Tetragonal BaMgAsCl from first principles

The starting structure is that of BaCoS2 (Cmme), with Co replaced by Mg and S replaced by equal parts of As and Cl in one ordered arrangement.

PBEsol: plane-wave DFT (VASP), gave the structure
MACE-MPA-0: machine-learned potential, relaxed for itself
SCAN: meta-GGA DFT (VASP), at the PBEsol geometry

Computing times, on virtual CPUs of a shared server
Method | k-points | One run
PBEsol (VASP) | 7×7×4 | 2.6 min on 1 CPU
SCAN (VASP) | 7×7×4 | 12 min on 1 CPU
MACE-MPA-0 | n/a | under 1 s on 1 CPU
One run is the wall time to compute the 8-atom cell from scratch, at fixed geometry with those k-points, plus any analysis of its bands, orbitals and charges, which differs between methods.

A machine-learned potential finds that this structure, once disturbed, distorts and gains at least 42 meV per atom. The density of states is a broadened average over interpolated bands, and can be 20% or more from the value at the Fermi level itself.

The crystal is tetragonal (P4/nmm). Its primitive cell in JSON:
{"lattice_angstrom": [[3.6334, -3.6334, 0.0], [3.6334, 3.6334, 0.0], [0.0, 0.0, 8.7411]], "species": ["Mg", "Mg", "Cl", "Cl", "As", "As", "Ba", "Ba"], "fractional": [[0.75, 0.25, 0.6042], [0.25, 0.75, 0.3958], [0.75, 0.25, 0.8845], [0.25, 0.75, 0.1155], [0.75, 0.75, 0.5], [0.25, 0.25, 0.5], [0.75, 0.25, 0.2432], [0.25, 0.75, 0.7568]]}

At 0 K, local-orbital RPBE in the program SIESTA finds it unstable, with imaginary vibration at the zone centre (down to 30i cm⁻¹).

Formation energy (eV/atom): PBEsol gives −1.290, MACE-MPA-0 gives −1.340
Volume per atom (Å³): PBEsol gives 28.85, MACE-MPA-0 gives 28.89
Bulk modulus (GPa): MACE-MPA-0 gives 35
Density of states at E_F (states/eV per atom): PBEsol gives 0.18, SCAN gives 0.11

It has no band gap in PBEsol. Local-orbital RPBE in the program SIESTA disagrees on the volume per atom, giving 31.11 Å³.